Relaxed structures: Sc2Co3Al

In Sc2Co3Al, every Sc atom was replaced by Ti, Y, Zr or Hf. Each began in the structure of Sc2Co3Al, and the atoms and the lattice relaxed within its symmetry.

Sc2Co3Al (R-3m), relaxed in MS-B86bl (VASP):
{"group": "R-3m", "cell": {"a": 5.065, "c": 11.445}, "sites": [["Al", "3a", 0, 0, 0], ["Co", "9d", 0, 0.5, 0.5], ["Sc", "6c", 0, 0, 0.3738]]}

Ti2Co3Al (R-3m), relaxed in r2SCAN (our DFT code):
{"group": "R-3m", "cell": {"a": 4.821, "c": 11.245}, "sites": [["Al", "3a", 0, 0, 0], ["Co", "9d", 0, 0.5, 0.5], ["Ti", "6c", 0, 0, 0.3756]]}

Ti2Co3Al (R-3m), relaxed in AM05 (VASP):
{"group": "R-3m", "cell": {"a": 4.791, "c": 11.227}, "sites": [["Al", "3a", 0, 0, 0], ["Co", "9d", 0, 0.5, 0.5], ["Ti", "6c", 0, 0, 0.376]]}

Ti2Co3Al (R-3m), relaxed in MS-B86bl (VASP):
{"group": "R-3m", "cell": {"a": 4.83, "c": 11.255}, "sites": [["Al", "3a", 0, 0, 0], ["Co", "9d", 0, 0.5, 0.5], ["Ti", "6c", 0, 0, 0.3753]]}

Ti2Co3Al (R-3m), relaxed in HSE06 (our DFT code):
{"group": "R-3m", "cell": {"a": 4.884, "c": 10.837}, "sites": [["Al", "3a", 0, 0, 0], ["Co", "9d", 0, 0.5, 0.5], ["Ti", "6c", 0, 0, 0.3691]]}

Y2Co3Al (R-3m), relaxed in AM05 (VASP):
{"group": "R-3m", "cell": {"a": 5.247, "c": 11.597}, "sites": [["Al", "3a", 0, 0, 0], ["Co", "9d", 0, 0.5, 0.5], ["Y", "6c", 0, 0, 0.3724]]}

Y2Co3Al (R-3m), relaxed in MS-B86bl (VASP):
{"group": "R-3m", "cell": {"a": 5.328, "c": 11.584}, "sites": [["Al", "3a", 0, 0, 0], ["Co", "9d", 0, 0.5, 0.5], ["Y", "6c", 0, 0, 0.3707]]}

Y2Co3Al (R-3m), relaxed in HSE06 (our DFT code):
{"group": "R-3m", "cell": {"a": 5.43, "c": 11.019}, "sites": [["Al", "3a", 0, 0, 0], ["Co", "9d", 0, 0.5, 0.5], ["Y", "6c", 0, 0, 0.3638]]}

Zr2Co3Al (R-3m), relaxed in PBEsol (our DFT code):
{"group": "R-3m", "cell": {"a": 5.004, "c": 11.552}, "sites": [["Al", "3a", 0, 0, 0], ["Co", "9d", 0, 0.5, 0.5], ["Zr", "6c", 0, 0, 0.3763]]}

Zr2Co3Al (R-3m), relaxed in AM05 (VASP):
{"group": "R-3m", "cell": {"a": 5.002, "c": 11.545}, "sites": [["Al", "3a", 0, 0, 0], ["Co", "9d", 0, 0.5, 0.5], ["Zr", "6c", 0, 0, 0.3762]]}

Zr2Co3Al (R-3m), relaxed in MS-B86bl (VASP):
{"group": "R-3m", "cell": {"a": 5.047, "c": 11.562}, "sites": [["Al", "3a", 0, 0, 0], ["Co", "9d", 0, 0.5, 0.5], ["Zr", "6c", 0, 0, 0.3754]]}

Zr2Co3Al (R-3m), relaxed in HSE06 (our DFT code):
{"group": "R-3m", "cell": {"a": 5.147, "c": 11.061}, "sites": [["Al", "3a", 0, 0, 0], ["Co", "9d", 0, 0.5, 0.5], ["Zr", "6c", 0, 0, 0.3678]]}

Hf2Co3Al (R-3m), relaxed in PBEsol (our DFT code):
{"group": "R-3m", "cell": {"a": 4.976, "c": 11.482}, "sites": [["Al", "3a", 0, 0, 0], ["Co", "9d", 0, 0.5, 0.5], ["Hf", "6c", 0, 0, 0.3748]]}

Hf2Co3Al (R-3m), relaxed in AM05 (VASP):
{"group": "R-3m", "cell": {"a": 4.971, "c": 11.454}, "sites": [["Al", "3a", 0, 0, 0], ["Co", "9d", 0, 0.5, 0.5], ["Hf", "6c", 0, 0, 0.3747]]}

Hf2Co3Al (R-3m), relaxed in MS-B86bl (VASP):
{"group": "R-3m", "cell": {"a": 5.012, "c": 11.431}, "sites": [["Al", "3a", 0, 0, 0], ["Co", "9d", 0, 0.5, 0.5], ["Hf", "6c", 0, 0, 0.3736]]}

Hf2Co3Al (R-3m), relaxed in HSE06 (our DFT code):
{"group": "R-3m", "cell": {"a": 5.119, "c": 11.037}, "sites": [["Al", "3a", 0, 0, 0], ["Co", "9d", 0, 0.5, 0.5], ["Hf", "6c", 0, 0, 0.3673]]}

Ti2Co3Al (R-3m), held on the lattice of Sc2Co3Al, relaxed in r2SCAN (our DFT code):
{"group": "R-3m", "cell": {"a": 5.041, "c": 11.414}, "sites": [["Al", "3a", 0, 0, 0], ["Co", "9d", 0, 0.5, 0.5], ["Ti", "6c", 0, 0, 0.3719]]}

Ti2Co3Al (R-3m), held on the lattice of Sc2Co3Al, relaxed in PBEsol (our DFT code):
{"group": "R-3m", "cell": {"a": 5.001, "c": 11.404}, "sites": [["Al", "3a", 0, 0, 0], ["Co", "9d", 0, 0.5, 0.5], ["Ti", "6c", 0, 0, 0.3732]]}

Ti2Co3Al (R-3m), held on the lattice of Sc2Co3Al, relaxed in AM05 (VASP):
{"group": "R-3m", "cell": {"a": 5.003, "c": 11.405}, "sites": [["Al", "3a", 0, 0, 0], ["Co", "9d", 0, 0.5, 0.5], ["Ti", "6c", 0, 0, 0.3731]]}

Ti2Co3Al (R-3m), held on the lattice of Sc2Co3Al, relaxed in MS-B86bl (VASP):
{"group": "R-3m", "cell": {"a": 5.065, "c": 11.445}, "sites": [["Al", "3a", 0, 0, 0], ["Co", "9d", 0, 0.5, 0.5], ["Ti", "6c", 0, 0, 0.3712]]}

Ti2Co3Al (R-3m), held on the lattice of Sc2Co3Al, relaxed in HSE06 (our DFT code) (doubtful: it relaxed to a cell whose proportions differ from the given one's by over 8%):
{"group": "R-3m", "cell": {"a": 5.176, "c": 10.766}, "sites": [["Al", "3a", 0, 0, 0], ["Co", "9d", 0, 0.5, 0.5], ["Ti", "6c", 0, 0, 0.3581]]}
